Relaxed structures: TiSn2S6

In TiSn2S6, every Sn atom was replaced by V, Mo, Hf or Pt. Each began in the structure of TiSn2S6, and the atoms and the lattice relaxed within its symmetry.

TiV2S6 (P-31m), spin-polarized, relaxed in rev-vdW-DF2 (VASP):
{"group": "P-31m", "cell": {"a": 5.613, "c": 5.717}, "sites": [["S", "6k", 0, 0.3392, 0.2547], ["Ti", "1a", 0, 0, 0], ["V", "2c", "1/3", "2/3", 0]]}

TiPt2S6 (P-31m), unstable to distortion according to a learned potential, relaxed in rev-vdW-DF2 (VASP):
{"group": "P-31m", "cell": {"a": 6.03, "c": 5.531}, "sites": [["Pt", "2c", "1/3", "2/3", 0], ["S", "6k", 0, 0.3379, 0.2432], ["Ti", "1a", 0, 0, 0]]}

TiMo2S6 (P-31m), held on the lattice of TiSn2S6, spin-polarized, relaxed in r2SCAN+rVV10 (VASP):
{"group": "P-31m", "cell": {"a": 6.247, "c": 5.891}, "sites": [["Mo", "2c", "1/3", "2/3", 0], ["S", "6k", 0, 0.334, 0.2301], ["Ti", "1a", 0, 0, 0]]}

TiMo2S6 (P-31m), held on the lattice of TiSn2S6, spin-polarized, relaxed in rev-vdW-DF2 (VASP):
{"group": "P-31m", "cell": {"a": 6.285, "c": 5.754}, "sites": [["Mo", "2c", "1/3", "2/3", 0], ["S", "6k", 0, 0.3342, 0.2371], ["Ti", "1a", 0, 0, 0]]}
